CaNb3O8 (Cm)

The starting structure is a calculated one from the Alexandria database (agm006004814).

How was it computed?
r2SCAN: meta-GGA DFT (VASP), gave the structure
MACE-MPA-0: machine-learned potential, relaxed for itself

Computing times, on virtual CPUs of a shared Intel Xeon server
Method | k-points | One run
r2SCAN (VASP) | 9×9×5 | not given
r2SCAN (GPAW) | 9×9×5 | 27 min on 8 CPUs
mBEEF (VASP) | 9×9×5 | not given
MACE-MPA-0 | n/a | under 1 s on 1 CPU
PBEsol+DMFT (w2dynamics) | 10×10×6 | not given
One run is the wall time to compute the 12-atom cell from scratch, at fixed geometry with those k-points, plus any analysis of its bands, orbitals and charges, which differs between methods. DMFT's k-points and times are for primitive cells, which can have fewer atoms, and one run covers its bands and all the iterations of its loop.

The density of states is a broadened average over interpolated bands, and can be 20% or more from the value at the Fermi level itself.

Where are the atoms?
The crystal is monoclinic (Cm). Its primitive cell in extended XYZ format, in Å:
12
Lattice="6.6036 -1.9508 0.0302 6.6036 1.9508 0.0302 -1.8909 0 6.7023" pbc="T T T"
O 0.289 0 2.188
O 0.255 0 6.133
O 2.075 0 4.28
O 3.883 0 2.05
O 3.879 0 6.087
O 6.133 0 4.151
O 10.74 0 0.145
O 11.158 0 4.199
Ca 13.195 0 0.08
Nb 0.142 0 3.942
Nb 3.885 0 0.105
Nb 3.991 0 3.943

What does the calculation predict?
Formation energy (eV/atom): r2SCAN gives −2.994, MACE-MPA-0 gives −2.820
Volume per atom (Å³): r2SCAN gives 14.41, MACE-MPA-0 gives 14.97
Bulk modulus (GPa): MACE-MPA-0 gives 124
Density of states within 0.4 eV of E_F (states/eV per atom): r2SCAN gives 0.25

It has no band gap in r2SCAN, and the states at the Fermi level are mainly Nb d. Dynamical mean-field theory (PBEsol+DMFT in w2dynamics; U = 3.1 eV and J = 0.48 eV on Nb d; a static U of 8 eV on O p) describes the paramagnet at 600 K. Such results depend on U and J, and some true Mott insulators stay metals. The paramagnet is a Fermi liquid. It has a mass enhancement of 1.2 and no large unscreened d moment.

What is known of its stability?
At 0 K, MACE-MPA-0 finds no imaginary vibration in a supercell of 48 atoms.